Computed properties of Mg4Pt3AuSb4 (P-43m)

This crystal was derived from MgPtSb (F-43m) by replacing 25% of the Pt by Au in an ordered pattern.

Structure relaxed by r2SCAN in the program VASP. Relaxed separately: PBEsol (VASP).

Computing times, on virtual CPUs of a shared Intel Xeon server
Method | k-points | One run
r2SCAN (VASP) | 5×5×5 | 2.7 min on 1 CPU
PBEsol (VASP) | 5×5×5 | 81 s on 1 CPU
One run is the wall time to compute the 12-atom cell from scratch, at fixed geometry with those k-points, plus any analysis of its bands, orbitals and charges, which differs between methods.

The thermal expansion is from quasi-harmonic theory to first order, for the perfect crystal. Against 74 measured crystals, r2SCAN's mean coefficient was typically 10% off, and one time in ten 30% or more. PBEsol's was no worse, at 9% and 21%. The phonons were computed in supercells, with k-meshes of their own and a smearing of 0.3 eV. The learned potential's expansion is only a rough guide: typically 10% off PBEsol's, and at times a third or more. A metal's electrons add a small part, which the learned potential leaves out. The heat capacity is that of harmonic phonons and any free electrons at the static lattice, with the work of expansion. Against 65 measured crystals, the heat capacity in r2SCAN or PBEsol was typically 1.5% off, and one time in ten 5% or more.

The crystal is cubic (P-43m). Its primitive cell in extended XYZ format, in Å:
12
Lattice="0 6.33 0 0 0 6.33 6.33 0 0" pbc="T T T"
Mg 0.014 0.014 0.014
Mg 3.151 0.014 3.151
Mg 3.151 3.151 0.014
Mg 0.014 3.151 3.151
Sb 3.129 3.129 3.129
Sb 0.036 3.129 0.036
Sb 0.036 0.036 3.129
Sb 3.129 0.036 0.036
Au 4.747 4.747 4.747
Pt 1.582 4.747 1.582
Pt 1.582 1.582 4.747
Pt 4.747 1.582 1.582

At 0 K, r2SCAN finds no imaginary vibration at the zone centre.

Method | Formation energy (eV/atom) | Volume per atom (Å³) | Mean linear thermal expansion coefficient at 300 K (10⁻⁶/K) | Heat capacity at constant pressure at 300 K (J/(K·mol of atoms))
r2SCAN | −0.743 | 21.14 | 12.1 | 24.4
PBEsol | −0.664 | 21.02 | 11.8 | 24.4

It has no band gap in r2SCAN, and the states at the Fermi level are mainly Pt d and Sb p.